Crystal record: Nd2AlGaO6 (R-3)

This crystal was modelled from NdAlO3 (R-3c) by replacing 50% of the Al by Ga in an ordered pattern.

How was it computed?
VASP relaxed the cell in PBEsol, with PBE PAW potentials (O, Al, Ga_d, Nd), a 520 eV cutoff, Gaussian smearing of 0.1 eV. A copy was also relaxed with the machine-learned potential MACE-MPA-0.

Computing times, on virtual CPUs of a shared server
Method | k-points | One run
PBEsol (VASP) | 7×7×7 | 2.4 min on 16 CPUs
MACE-MPA-0 | n/a | under 1 s on 1 CPU
One run is the wall time to compute the 10-atom cell from scratch, at fixed geometry with those k-points, plus any analysis of its bands, orbitals and charges, which differs between methods.

PBEsol: Without U the 4f levels lie too near the Fermi level. The spins were started parallel, and another order may lie lower.

What does the calculation predict?
Band gap (eV): PBEsol gives 0.34
Formation energy (eV/atom): PBEsol gives −3.037, MACE-MPA-0 gives −3.093
Spin moment per atom (μB): PBEsol gives 0.60
Volume per atom (Å³): PBEsol gives 10.88, MACE-MPA-0 gives 11.34
Bulk modulus (GPa): MACE-MPA-0 gives 181

In PBEsol the valence edge is mainly Nd f; the conduction edge is mainly Nd f.

What is known of its stability?
At 0 K, MACE-MPA-0 finds no imaginary vibration in a supercell of 80 atoms. Its PBEsol energy of mixing from NdAlO3 and NdGaO3 in the R-3c structure is +5 meV/atom.

Where are the atoms?
The crystal is trigonal (R-3). Its primitive cell in POSCAR format:
Nd2AlGaO6
1.0
2.696 1.5565 4.3211
-2.696 1.5565 4.3211
0 -3.1131 4.3211
O Ga Al Nd
6 1 1 2
Direct
0.8107 0.2562 0.6796
0.2562 0.6796 0.8107
0.6796 0.8107 0.2562
0.1893 0.7438 0.3204
0.3204 0.1893 0.7438
0.7438 0.3204 0.1893
0 0 0
0.5 0.5 0.5
0.2504 0.2504 0.2504
0.7496 0.7496 0.7496